Relaxed structures: TaWS4

In a sheet of TaWS4, every S atom was replaced by Se or Te. Each began in the structure of TaWS4, and the atoms and the in-plane lattice relaxed within its symmetry.

A sheet of TaWTe4, relaxed in PBEsol (VASP):
6
Lattice="3.542 0 0 0 6.1412 0 0 0 16.6277" pbc="T T F"
Te 1.771 5.135 6.402
Te 0 2.037 6.55
W 1.771 0.923 8.314
Ta 0 4.207 8.314
Te 0 2.037 10.077
Te 1.771 5.135 10.226
